Relaxed structures: NiO

In NiO, one Ni atom in 16 was replaced by In or La. All runs used one cell of 32 atoms, in which the atoms and the lattice relaxed.

In substituting for Ni in NiO (Fm-3m), 1 in 16, spin-polarized, not the ground state, relaxed in PBE (VASP):
{"group": "Im-3m", "cell": {"a": 8.529}, "sites": [["In", "2a", 0, 0, 0], ["Ni", "6b", 0, 0, 0.5], ["Ni", "24h", 0, 0.2542, 0.2542], ["O", "8c", 0.25, 0.25, 0.25], ["O", "12d", 0, 0.25, 0.5], ["O", "12e", 0, 0, 0.2559]]}
